Relaxed structures: Ta2Mo

In Ta2Mo, every Ta atom was replaced by Ti, Nb or Hf. Each began in the structure of Ta2Mo, and the atoms and the lattice relaxed within its symmetry.

Ta2Mo (Cmcm), relaxed in r2SCAN (our DFT code):
{"group": "Cmcm", "cell": {"a": 3.231, "b": 13.662, "c": 4.651}, "sites": [["Mo", "4c", 0, 0.4161, 0.75], ["Ta", "4c", 0, 0.0797, 0.75], ["Ta", "4c", 0, 0.2433, 0.25]]}

Ta2Mo (Cmcm), relaxed in PBEsol (our DFT code):
{"group": "Cmcm", "cell": {"a": 3.214, "b": 13.594, "c": 4.603}, "sites": [["Mo", "4c", 0, 0.4162, 0.75], ["Ta", "4c", 0, 0.0798, 0.75], ["Ta", "4c", 0, 0.244, 0.25]]}

Ta2Mo (Cmcm), relaxed in HSE06 (our DFT code):
{"group": "Cmcm", "cell": {"a": 3.235, "b": 13.6, "c": 4.658}, "sites": [["Mo", "4c", 0, 0.4161, 0.75], ["Ta", "4c", 0, 0.0792, 0.75], ["Ta", "4c", 0, 0.2415, 0.25]]}

Ta2Mo (Cmcm), relaxed in HSEsol+SOC (our DFT code):
{"group": "Cmcm", "cell": {"a": 3.215, "b": 13.519, "c": 4.617}, "sites": [["Mo", "4c", 0, 0.4161, 0.75], ["Ta", "4c", 0, 0.0793, 0.75], ["Ta", "4c", 0, 0.2418, 0.25]]}

Ta2Mo (Cmcm), relaxed in rev-vdW-DF2 (CP2K):
{"group": "Cmcm", "cell": {"a": 3.234, "b": 13.667, "c": 4.63}, "sites": [["Mo", "4c", 0, 0.4162, 0.75], ["Ta", "4c", 0, 0.0799, 0.75], ["Ta", "4c", 0, 0.244, 0.25]]}

Ti2Mo (Cmcm), relaxed in r2SCAN (our DFT code):
{"group": "Cmcm", "cell": {"a": 3.213, "b": 13.026, "c": 4.701}, "sites": [["Mo", "4c", 0, 0.4169, 0.75], ["Ti", "4c", 0, 0.0749, 0.75], ["Ti", "4c", 0, 0.234, 0.25]]}

Ti2Mo (Cmcm), relaxed in PBEsol (our DFT code):
{"group": "Cmcm", "cell": {"a": 3.19, "b": 12.904, "c": 4.625}, "sites": [["Mo", "4c", 0, 0.416, 0.75], ["Ti", "4c", 0, 0.0756, 0.75], ["Ti", "4c", 0, 0.2357, 0.25]]}

Ti2Mo (Cmcm), relaxed in HSE06 (our DFT code):
{"group": "Cmcm", "cell": {"a": 3.179, "b": 13.049, "c": 4.724}, "sites": [["Mo", "4c", 0, 0.4184, 0.75], ["Ti", "4c", 0, 0.0741, 0.75], ["Ti", "4c", 0, 0.2313, 0.25]]}

Ti2Mo (Cmcm), relaxed in HSEsol+SOC (our DFT code):
{"group": "Cmcm", "cell": {"a": 3.155, "b": 12.937, "c": 4.679}, "sites": [["Mo", "4c", 0, 0.4182, 0.75], ["Ti", "4c", 0, 0.0743, 0.75], ["Ti", "4c", 0, 0.2318, 0.25]]}

Ti2Mo (Cmcm), relaxed in rev-vdW-DF2 (CP2K):
{"group": "Cmcm", "cell": {"a": 3.211, "b": 12.992, "c": 4.664}, "sites": [["Mo", "4c", 0, 0.4161, 0.75], ["Ti", "4c", 0, 0.076, 0.75], ["Ti", "4c", 0, 0.2361, 0.25]]}

Nb2Mo (Cmcm), relaxed in PBEsol (our DFT code):
{"group": "Cmcm", "cell": {"a": 3.209, "b": 13.649, "c": 4.572}, "sites": [["Mo", "4c", 0, 0.4168, 0.75], ["Nb", "4c", 0, 0.0797, 0.75], ["Nb", "4c", 0, 0.2453, 0.25]]}

Nb2Mo (Cmcm), relaxed in HSE06 (our DFT code):
{"group": "Cmcm", "cell": {"a": 3.218, "b": 13.575, "c": 4.647}, "sites": [["Mo", "4c", 0, 0.4166, 0.75], ["Nb", "4c", 0, 0.0789, 0.75], ["Nb", "4c", 0, 0.2435, 0.25]]}

Nb2Mo (Cmcm), relaxed in HSEsol+SOC (our DFT code):
{"group": "Cmcm", "cell": {"a": 3.198, "b": 13.507, "c": 4.606}, "sites": [["Mo", "4c", 0, 0.4167, 0.75], ["Nb", "4c", 0, 0.079, 0.75], ["Nb", "4c", 0, 0.2438, 0.25]]}

Nb2Mo (Cmcm), relaxed in rev-vdW-DF2 (CP2K):
{"group": "Cmcm", "cell": {"a": 3.232, "b": 13.747, "c": 4.594}, "sites": [["Mo", "4c", 0, 0.4167, 0.75], ["Nb", "4c", 0, 0.0798, 0.75], ["Nb", "4c", 0, 0.2453, 0.25]]}

Hf2Mo (Cmcm), relaxed in PBEsol (our DFT code):
{"group": "Cmcm", "cell": {"a": 3.355, "b": 14.118, "c": 4.848}, "sites": [["Hf", "4c", 0, 0.0756, 0.75], ["Hf", "4c", 0, 0.2286, 0.25], ["Mo", "4c", 0, 0.4207, 0.75]]}

Hf2Mo (Cmcm), relaxed in HSE06 (our DFT code):
{"group": "Cmcm", "cell": {"a": 3.365, "b": 14.288, "c": 4.984}, "sites": [["Hf", "4c", 0, 0.0735, 0.75], ["Hf", "4c", 0, 0.2249, 0.25], ["Mo", "4c", 0, 0.4224, 0.75]]}

Hf2Mo (Cmcm), relaxed in HSEsol+SOC (our DFT code):
{"group": "Cmcm", "cell": {"a": 3.34, "b": 14.133, "c": 4.92}, "sites": [["Hf", "4c", 0, 0.0739, 0.75], ["Hf", "4c", 0, 0.2262, 0.25], ["Mo", "4c", 0, 0.4214, 0.75]]}

Hf2Mo (Cmcm), relaxed in rev-vdW-DF2 (CP2K):
{"group": "Cmcm", "cell": {"a": 3.377, "b": 14.219, "c": 4.904}, "sites": [["Hf", "4c", 0, 0.0746, 0.75], ["Hf", "4c", 0, 0.2272, 0.25], ["Mo", "4c", 0, 0.4207, 0.75]]}

Hf2Mo (Cmcm), held on the lattice of Ta2Mo, relaxed in r2SCAN (our DFT code):
{"group": "Cmcm", "cell": {"a": 3.231, "b": 13.659, "c": 4.652}, "sites": [["Hf", "4c", 0, 0.0772, 0.75], ["Hf", "4c", 0, 0.233, 0.25], ["Mo", "4c", 0, 0.418, 0.75]]}

Hf2Mo (Cmcm), held on the lattice of Ta2Mo, relaxed in PBEsol (our DFT code):
{"group": "Cmcm", "cell": {"a": 3.214, "b": 13.595, "c": 4.603}, "sites": [["Hf", "4c", 0, 0.0778, 0.75], ["Hf", "4c", 0, 0.2349, 0.25], ["Mo", "4c", 0, 0.4177, 0.75]]}

Hf2Mo (Cmcm), held on the lattice of Ta2Mo, relaxed in HSE06 (our DFT code):
{"group": "Cmcm", "cell": {"a": 3.235, "b": 13.601, "c": 4.658}, "sites": [["Hf", "4c", 0, 0.0762, 0.75], ["Hf", "4c", 0, 0.2308, 0.25], ["Mo", "4c", 0, 0.4185, 0.75]]}

Hf2Mo (Cmcm), held on the lattice of Ta2Mo, relaxed in HSEsol+SOC (our DFT code):
{"group": "Cmcm", "cell": {"a": 3.215, "b": 13.515, "c": 4.618}, "sites": [["Hf", "4c", 0, 0.0766, 0.75], ["Hf", "4c", 0, 0.2314, 0.25], ["Mo", "4c", 0, 0.4183, 0.75]]}

Hf2Mo (Cmcm), held on the lattice of Ta2Mo, relaxed in rev-vdW-DF2 (CP2K):
{"group": "Cmcm", "cell": {"a": 3.234, "b": 13.666, "c": 4.63}, "sites": [["Hf", "4c", 0, 0.0769, 0.75], ["Hf", "4c", 0, 0.2336, 0.25], ["Mo", "4c", 0, 0.4176, 0.75]]}
